Relaxed structures: PtPd2Ni4

The amount of Cu in PtPd2Ni4 was varied, by putting it in place of one Ni atom (next to 6 Ni, 3 Pd and 3 Pt) in cells of 28 and 7 atoms. In each cell the atoms and the lattice relaxed.

PtPd2Ni4 (R3m), spin-polarized, relaxed in PBEsol:
{"group": "R3m", "cell": {"a": 2.642, "c": 43.513}, "sites": [["Ni", "3a", 0, 0, 0.2864], ["Ni", "3a", 0, 0, 0.426], ["Ni", "3a", 0, 0, 0.7163], ["Ni", "3a", 0, 0, 0.8569], ["Pd", "3a", 0, 0, 0.0012], ["Pd", "3a", 0, 0, 0.5716], ["Pt", "3a", 0, 0, 0.1416]]}

Cu substituting for Ni (next to 6 Ni, 3 Pd and 3 Pt) in PtPd2Ni4 (R3m), 6.25% Cu, spin-polarized, relaxed in PBEsol:
{"group": "R3m", "cell": {"a": 5.286, "c": 43.562}, "sites": [["Cu", "3a", 0, 0, 0.1429], ["Ni", "3a", 0, 0, 0.2837], ["Ni", "3a", 0, 0, 0.5743], ["Ni", "3a", 0, 0, 0.7133], ["Ni", "9b", 0.0001, 0.5, 0.2837], ["Ni", "9b", 0.0006, 0.5003, 0.5741], ["Ni", "9b", 0.1668, 0.3335, 0.4765], ["Ni", "9b", 0.1671, 0.3342, 0.0469], ["Pd", "3a", 0, 0, 0.4285], ["Pd", "3a", 0, 0, 0.9988], ["Pd", "9b", 0.0001, 0.5001, 0.9987], ["Pd", "9b", 0.001, 0.5005, 0.4282], ["Pt", "3a", 0, 0, 0.8583], ["Pt", "9b", 0.167, 0.334, 0.192]]}

Cu substituting for Ni (next to 6 Ni, 3 Pd and 3 Pt) in PtPd2Ni4 (R3m), 25% Cu, spin-polarized, relaxed in PBEsol:
7
Lattice="-2.6494 0 0 1.3247 -2.2945 0 1.3247 0.7648 14.5576" pbc="T T T"
Ni 0 -1.53 2.027
Pd -1.325 -0.765 4.123
Cu 0 0 6.248
Pt 0 -1.53 8.407
Ni 1.325 -0.765 10.534
Ni 0 0 12.396
Pd 0 -1.53 14.496
